Trigonal GaAl2B3As6 from first principles

This crystal was modelled from GaAl2B3N6 (P3m1; itself made from AlN by substitution) by replacing N by As.

How was it computed?
r2SCAN: meta-GGA DFT (our DFT code), gave the structure
HSEsol: hybrid DFT (VASP), at the r2SCAN geometry
PBEsol: plane-wave DFT (our DFT code), relaxed for itself

Computing times, on virtual CPUs of a shared Intel Xeon (Granite Rapids) server
Method | k-points | One run
r2SCAN (our DFT code) | 9×9×2 | 2.1 min on 1 CPU
r2SCAN (VASP) | 9×9×2 | not given
PBEsol (our DFT code) | 9×9×2 | 79 s on 1 CPU
HSEsol (VASP) | 5×5×1 | not given
One run is the wall time to compute the 12-atom cell from scratch, at fixed geometry with those k-points, plus any analysis of its bands, orbitals and charges, which differs between methods.

Where are the atoms?
The crystal is trigonal (P3m1). Its primitive cell in POSCAR format:
GaAl2B3As6
1.0
3.6742 0 0
-1.8371 3.182 0
0 0 18.6366
B As Al Ga
3 6 2 1
Direct
0.3333 0.6667 0.6693
0.6667 0.3333 0.1525
0.3333 0.6667 0.0038
0.6667 0.3333 0.7051
0.3333 0.6667 0.8919
0.6667 0.3333 0.3728
0.3333 0.6667 0.5573
0.6667 0.3333 0.0397
0.3333 0.6667 0.188
0.6667 0.3333 0.8376
0.6667 0.3333 0.5031
0.3333 0.6667 0.319

What does the calculation predict?
Property | r2SCAN | HSEsol | PBEsol
Band gap (eV) | 0.42 | 0.87 | 0.07
Formation energy (eV/atom) | −0.093 | n/a | 0.019
Volume per atom (Å³) | 18.16 | n/a | 17.95
Bulk modulus (GPa) | n/a | n/a | 91

In r2SCAN the gap is nearly direct; the valence edge is mainly As p; the conduction edge is mainly B s and As s.

What is known of its stability?
At 0 K, PBEsol finds no imaginary vibration at the zone centre.